Computed properties of MgCdZn2Se4 (I-4m2)

This crystal was built from MgCdZn2O4 (I-4m2; itself made from ZnO by substitution) by replacing O by Se.

The geometry is from r2SCAN (VASP, 520 eV cutoff) under symmetry constraints. Single-point runs followed with TASK (VASP). Values from PBEsol (ABINIT) and the machine-learned potential MACE-MPA-0 follow a separate relaxation.

Computing times, on virtual CPUs of a shared Intel Xeon server
Method | k-points | One run
r2SCAN (VASP) | 10×10×10 | not given
PBEsol (ABINIT) | 10×10×10 | 31 min on 16 CPUs
TASK (VASP) | 10×10×10 | not given
MACE-MPA-0 | n/a | under 1 s on 1 CPU
One run is the wall time to compute the 8-atom cell from scratch, at fixed geometry with those k-points, plus any analysis of its bands, orbitals and charges, which differs between methods.

A machine-learned potential finds that this structure, once disturbed, distorts and gains at least 110 meV per atom. TASK is a meta-GGA for band gaps, whose exchange depends strongly on the kinetic energy density, with LDA correlation. The density of states is a broadened average over interpolated bands, and can be 20% or more from the value at the Fermi level itself.

data_MgCdZn2Se4
_symmetry_space_group_name_H-M 'I-4m2'
_symmetry_Int_Tables_number 119
_cell_length_a 5.49
_cell_length_b 5.49
_cell_length_c 10.839
_cell_angle_alpha 90
_cell_angle_beta 90
_cell_angle_gamma 90
loop_
_atom_site_label
_atom_site_fract_x
_atom_site_fract_y
_atom_site_fract_z
Se1 0 0 0.2571
Se2 0.5 0 0.0129
Mg1 0 0 0
Zn1 0 0 0.5
Zn2 0.5 0 0.25
Cd1 0 0.5 0.25

Property | Method and value
Band gap (eV) | r2SCAN gives 0.00, PBEsol gives 0.00, TASK gives 0.35
Formation energy (eV/atom) | r2SCAN gives −0.766, PBEsol gives −0.618, MACE-MPA-0 gives −0.625
Volume per atom (Å³) | r2SCAN gives 20.42, PBEsol gives 19.91, MACE-MPA-0 gives 20.88
Density of states at E_F (states/eV per atom) | r2SCAN gives 0.15, PBEsol gives 0.22

It has no band gap in r2SCAN, and the states at the Fermi level are mainly Se p.

At 0 K, MACE-MPA-0 finds it unstable, with imaginary vibration at the zone centre (down to 51i cm⁻¹).